Relaxed structures: ZnAl2O4

A uniaxial stress strained ZnAl2O4 along [110]. Positive strain is tensile. The atoms and the rest of the lattice relaxed, so that the only stress is the imposed one.

ZnAl2O4 (Fd-3m), relaxed in mBEEF (VASP):
{"group": "Fd-3m", "origin": 2, "cell": {"a": 8.094}, "sites": [["Al", "16c", 0, 0, 0], ["O", "32e", 0.0146, 0.0146, 0.2354], ["Zn", "8b", 0.125, 0.125, 0.625]]}

ZnAl2O4 (Fd-3m), -0.75% uniaxial strain along [110], relaxed in HSE06 (our DFT code):
{"group": "Imma", "cell": {"a": 5.671, "b": 5.713, "c": 8.114}, "sites": [["Al", "4a", 0, 0, 0], ["Al", "4c", 0.25, 0.25, 0.25], ["O", "8h", 0, 0.0281, 0.235], ["O", "8i", 0.2223, 0.25, 0.0147], ["Zn", "4e", 0, 0.25, 0.626]]}

ZnAl2O4 (Fd-3m), -0.75% uniaxial strain along [110], relaxed in PBEsol (our DFT code):
{"group": "Imma", "cell": {"a": 5.678, "b": 5.721, "c": 8.124}, "sites": [["Al", "4a", 0, 0, 0], ["Al", "4c", 0.25, 0.25, 0.25], ["O", "8h", 0, 0.0273, 0.2354], ["O", "8i", 0.2231, 0.25, 0.0144], ["Zn", "4e", 0, 0.25, 0.626]]}

ZnAl2O4 (Fd-3m), -0.75% uniaxial strain along [110], relaxed in r2SCAN (our DFT code):
{"group": "Imma", "cell": {"a": 5.67, "b": 5.712, "c": 8.112}, "sites": [["Al", "4a", 0, 0, 0], ["Al", "4c", 0.25, 0.25, 0.25], ["O", "8h", 0, 0.0278, 0.2351], ["O", "8i", 0.2227, 0.25, 0.0146], ["Zn", "4e", 0, 0.25, 0.626]]}

ZnAl2O4 (Fd-3m), -0.75% uniaxial strain along [110], relaxed in LDA (VASP):
{"group": "Imma", "cell": {"a": 5.632, "b": 5.675, "c": 8.057}, "sites": [["Al", "4a", 0, 0, 0], ["Al", "4c", 0.25, 0.25, 0.25], ["O", "8h", 0, 0.0271, 0.2355], ["O", "8i", 0.2233, 0.25, 0.0143], ["Zn", "4e", 0, 0.25, 0.626]]}

ZnAl2O4 (Fd-3m), -0.75% uniaxial strain along [110], relaxed in mBEEF (VASP):
{"group": "Imma", "cell": {"a": 5.681, "b": 5.723, "c": 8.124}, "sites": [["Al", "4a", 0, 0, 0], ["Al", "4c", 0.25, 0.25, 0.25], ["O", "8h", 0, 0.0287, 0.2349], ["O", "8i", 0.2215, 0.25, 0.0151], ["Zn", "4e", 0, 0.25, 0.6254]]}

ZnAl2O4 (Fd-3m), -0.75% uniaxial strain along [110], relaxed in WC (SIESTA):
{"group": "Imma", "cell": {"a": 5.699, "b": 5.74, "c": 8.159}, "sites": [["Al", "4a", 0, 0, 0], ["Al", "4c", 0.25, 0.25, 0.25], ["O", "8h", 0, 0.0272, 0.2352], ["O", "8i", 0.2232, 0.25, 0.0146], ["Zn", "4e", 0, 0.25, 0.6258]]}

ZnAl2O4 (Fd-3m), -1.5% uniaxial strain along [110], relaxed in HSE06 (our DFT code):
{"group": "Imma", "cell": {"a": 5.628, "b": 5.713, "c": 8.147}, "sites": [["Al", "4a", 0, 0, 0], ["Al", "4c", 0.25, 0.25, 0.25], ["O", "8h", 0, 0.0277, 0.2343], ["O", "8i", 0.2233, 0.25, 0.0152], ["Zn", "4e", 0, 0.25, 0.6269]]}

ZnAl2O4 (Fd-3m), -1.5% uniaxial strain along [110], relaxed in PBEsol (our DFT code):
{"group": "Imma", "cell": {"a": 5.635, "b": 5.721, "c": 8.157}, "sites": [["Al", "4a", 0, 0, 0], ["Al", "4c", 0.25, 0.25, 0.25], ["O", "8h", 0, 0.0269, 0.2347], ["O", "8i", 0.2241, 0.25, 0.0148], ["Zn", "4e", 0, 0.25, 0.627]]}

ZnAl2O4 (Fd-3m), -1.5% uniaxial strain along [110], relaxed in r2SCAN (our DFT code):
{"group": "Imma", "cell": {"a": 5.627, "b": 5.712, "c": 8.145}, "sites": [["Al", "4a", 0, 0, 0], ["Al", "4c", 0.25, 0.25, 0.25], ["O", "8h", 0, 0.0274, 0.2344], ["O", "8i", 0.2236, 0.25, 0.015], ["Zn", "4e", 0, 0.25, 0.6271]]}

ZnAl2O4 (Fd-3m), -1.5% uniaxial strain along [110], relaxed in LDA (VASP):
{"group": "Imma", "cell": {"a": 5.59, "b": 5.676, "c": 8.089}, "sites": [["Al", "4a", 0, 0, 0], ["Al", "4c", 0.25, 0.25, 0.25], ["O", "8h", 0, 0.0266, 0.2348], ["O", "8i", 0.2243, 0.25, 0.0148], ["Zn", "4e", 0, 0.25, 0.6271]]}

ZnAl2O4 (Fd-3m), -1.5% uniaxial strain along [110], relaxed in mBEEF (VASP):
{"group": "Imma", "cell": {"a": 5.638, "b": 5.722, "c": 8.156}, "sites": [["Al", "4a", 0, 0, 0], ["Al", "4c", 0.25, 0.25, 0.25], ["O", "8h", 0, 0.0283, 0.2343], ["O", "8i", 0.2223, 0.25, 0.0156], ["Zn", "4e", 0, 0.25, 0.6258]]}

ZnAl2O4 (Fd-3m), -1.5% uniaxial strain along [110], relaxed in WC (SIESTA):
{"group": "Imma", "cell": {"a": 5.656, "b": 5.74, "c": 8.191}, "sites": [["Al", "4a", 0, 0, 0], ["Al", "4c", 0.25, 0.25, 0.25], ["O", "8h", 0, 0.0267, 0.2345], ["O", "8i", 0.2241, 0.25, 0.0151], ["Zn", "4e", 0, 0.25, 0.6267]]}

ZnAl2O4 (Fd-3m), -2.25% uniaxial strain along [110], relaxed in HSE06 (our DFT code):
{"group": "Imma", "cell": {"a": 5.585, "b": 5.712, "c": 8.18}, "sites": [["Al", "4a", 0, 0, 0], ["Al", "4c", 0.25, 0.25, 0.25], ["O", "8h", 0, 0.0272, 0.2336], ["O", "8i", 0.2242, 0.25, 0.0156], ["Zn", "4e", 0, 0.25, 0.6279]]}

ZnAl2O4 (Fd-3m), -2.25% uniaxial strain along [110], relaxed in PBEsol (our DFT code):
{"group": "Imma", "cell": {"a": 5.592, "b": 5.721, "c": 8.189}, "sites": [["Al", "4a", 0, 0, 0], ["Al", "4c", 0.25, 0.25, 0.25], ["O", "8h", 0, 0.0264, 0.234], ["O", "8i", 0.2251, 0.25, 0.0153], ["Zn", "4e", 0, 0.25, 0.628]]}

ZnAl2O4 (Fd-3m), -2.25% uniaxial strain along [110], relaxed in r2SCAN (our DFT code):
{"group": "Imma", "cell": {"a": 5.584, "b": 5.712, "c": 8.178}, "sites": [["Al", "4a", 0, 0, 0], ["Al", "4c", 0.25, 0.25, 0.25], ["O", "8h", 0, 0.0269, 0.2337], ["O", "8i", 0.2246, 0.25, 0.0155], ["Zn", "4e", 0, 0.25, 0.6281]]}

ZnAl2O4 (Fd-3m), -2.25% uniaxial strain along [110], relaxed in LDA (VASP):
{"group": "Imma", "cell": {"a": 5.547, "b": 5.677, "c": 8.121}, "sites": [["Al", "4a", 0, 0, 0], ["Al", "4c", 0.25, 0.25, 0.25], ["O", "8h", 0, 0.0261, 0.234], ["O", "8i", 0.2252, 0.25, 0.0153], ["Zn", "4e", 0, 0.25, 0.6281]]}

ZnAl2O4 (Fd-3m), -2.25% uniaxial strain along [110], relaxed in mBEEF (VASP):
{"group": "Imma", "cell": {"a": 5.595, "b": 5.721, "c": 8.194}, "sites": [["Al", "4a", 0, 0, 0], ["Al", "4c", 0.25, 0.25, 0.25], ["O", "8h", 0, 0.0279, 0.2335], ["O", "8i", 0.2234, 0.25, 0.0159], ["Zn", "4e", 0, 0.25, 0.6273]]}

ZnAl2O4 (Fd-3m), -2.25% uniaxial strain along [110], relaxed in WC (SIESTA):
{"group": "Imma", "cell": {"a": 5.613, "b": 5.74, "c": 8.226}, "sites": [["Al", "4a", 0, 0, 0], ["Al", "4c", 0.25, 0.25, 0.25], ["O", "8h", 0, 0.0261, 0.2337], ["O", "8i", 0.2253, 0.25, 0.0156], ["Zn", "4e", 0, 0.25, 0.6279]]}

ZnAl2O4 (Fd-3m), -2.25% uniaxial strain along [110], other dimensions held, relaxed in HSE06 (our DFT code):
{"group": "Imma", "cell": {"a": 5.585, "b": 5.714, "c": 8.081}, "sites": [["Al", "4a", 0, 0, 0], ["Al", "4d", 0.25, 0.25, 0.75], ["O", "8h", 0, 0.0279, 0.7654], ["O", "8i", 0.2235, 0.25, 0.9854], ["Zn", "4e", 0, 0.25, 0.3719]]}

ZnAl2O4 (Fd-3m), -2.25% uniaxial strain along [110], other dimensions held, relaxed in PBEsol (our DFT code):
{"group": "Imma", "cell": {"a": 5.592, "b": 5.721, "c": 8.091}, "sites": [["Al", "4a", 0, 0, 0], ["Al", "4d", 0.25, 0.25, 0.75], ["O", "8h", 0, 0.0271, 0.765], ["O", "8i", 0.2243, 0.25, 0.9857], ["Zn", "4e", 0, 0.25, 0.3718]]}

ZnAl2O4 (Fd-3m), -2.25% uniaxial strain along [110], other dimensions held, relaxed in r2SCAN (our DFT code):
{"group": "Imma", "cell": {"a": 5.584, "b": 5.713, "c": 8.079}, "sites": [["Al", "4a", 0, 0, 0], ["Al", "4d", 0.25, 0.25, 0.75], ["O", "8h", 0, 0.0277, 0.7653], ["O", "8i", 0.2239, 0.25, 0.9855], ["Zn", "4e", 0, 0.25, 0.3717]]}

ZnAl2O4 (Fd-3m), -2.25% uniaxial strain along [110], other dimensions held, relaxed in LDA (VASP):
{"group": "Imma", "cell": {"a": 5.547, "b": 5.675, "c": 8.025}, "sites": [["Al", "4a", 0, 0, 0], ["Al", "4d", 0.25, 0.25, 0.75], ["O", "8h", 0, 0.0268, 0.7649], ["O", "8i", 0.2245, 0.25, 0.9857], ["Zn", "4e", 0, 0.25, 0.3718]]}

ZnAl2O4 (Fd-3m), -2.25% uniaxial strain along [110], other dimensions held, relaxed in mBEEF (VASP):
{"group": "Imma", "cell": {"a": 5.595, "b": 5.724, "c": 8.094}, "sites": [["Al", "4a", 0, 0, 0], ["Al", "4d", 0.25, 0.25, 0.75], ["O", "8h", 0, 0.0284, 0.7655], ["O", "8i", 0.2228, 0.25, 0.985], ["Zn", "4e", 0, 0.25, 0.3725]]}

ZnAl2O4 (Fd-3m), -2.25% uniaxial strain along [110], other dimensions held, relaxed in WC (SIESTA):
{"group": "Imma", "cell": {"a": 5.613, "b": 5.743, "c": 8.121}, "sites": [["Al", "4a", 0, 0, 0], ["Al", "4d", 0.25, 0.25, 0.75], ["O", "8h", 0, 0.027, 0.7651], ["O", "8i", 0.2243, 0.25, 0.9856], ["Zn", "4e", 0, 0.25, 0.372]]}
